Crystal record: CaZnPH (P63mc)

The starting structure is a calculated one, made by putting other elements into a structure from the Materials Project or the Crystallography Open Database and relaxing it with the learned potential PET-OMat.

The geometry is from PBEsol (GPAW, 550 eV cutoff) under symmetry constraints. Single-point runs followed with the hybrid HSE06 (VASP). Values from the machine-learned potential MACE-MPA-0 follow a separate relaxation.

Computing times, on virtual CPUs of a shared Intel Xeon server
Method | k-points | One run
PBEsol (GPAW) | 10×10×4 | 2.8 min on 2 CPUs
r2SCAN (Quantum ESPRESSO) | 10×10×4 | not given
MS-B86bl (VASP) | 10×10×4 | not given
HSE06 (VASP) | 10×10×4 | not given
DD-RSH-CAM (VASP) | 6×6×2 | not given
RPA@r2SCAN (VASP) | n/a | not given
MACE-MPA-0 | n/a | under 1 s on 1 CPU
One run is the wall time to compute the 8-atom cell from scratch, at fixed geometry with those k-points, plus any analysis of its bands, orbitals and charges, which differs between methods. HSE06 (VASP) takes its exact exchange from every second k-point along each axis. One run of DD-RSH-CAM (VASP) leaves out the run for its permittivity. The RPA's time for a cell covers about twenty starts of its program, on the primitive cell and several k-meshes, which count as one run.

The formation energy's elemental references include orthorhombic P.

data_CaZnPH
_symmetry_space_group_name_H-M 'P63mc'
_symmetry_Int_Tables_number 186
_cell_length_a 3.975
_cell_length_b 3.975
_cell_length_c 9.456
_cell_angle_alpha 90
_cell_angle_beta 90
_cell_angle_gamma 120
loop_
_atom_site_label
_atom_site_fract_x
_atom_site_fract_y
_atom_site_fract_z
H1 0 0 0.0677
P1 0.3333 0.6667 0.3151
Ca1 0.3333 0.6667 0.0015
Zn1 0 0 0.2464

Ca has 3 H at 2.38 Å; Zn has 1 H at 1.69 and 3 P at 2.39 Å.

At 0 K, MACE-MPA-0 finds no imaginary vibration in a supercell of 32 atoms. The RPA's numerical error is about 5 meV per atom in a crystal with a clear gap and 15 in one without, or at times three times that, so it doesn't resolve smaller differences. In RPA@r2SCAN (VASP), at the PBEsol geometry and so with some strain energy, this crystal's formation energy from the elements is −0.775 eV/atom.

Band gap (eV): PBEsol gives 0.74, HSE06 gives 1.59
Formation energy (eV/atom): PBEsol gives −0.730, MACE-MPA-0 gives −0.747
Volume per atom (Å³): PBEsol gives 16.18, MACE-MPA-0 gives 16.77
Bulk modulus (GPa): MACE-MPA-0 gives 65
Harmonic-mean electron mass (m_e): PBEsol gives 0.391
Harmonic-mean hole mass (m_e): PBEsol gives 0.39

In PBEsol the gap is indirect; the valence edge is mainly P p and H s.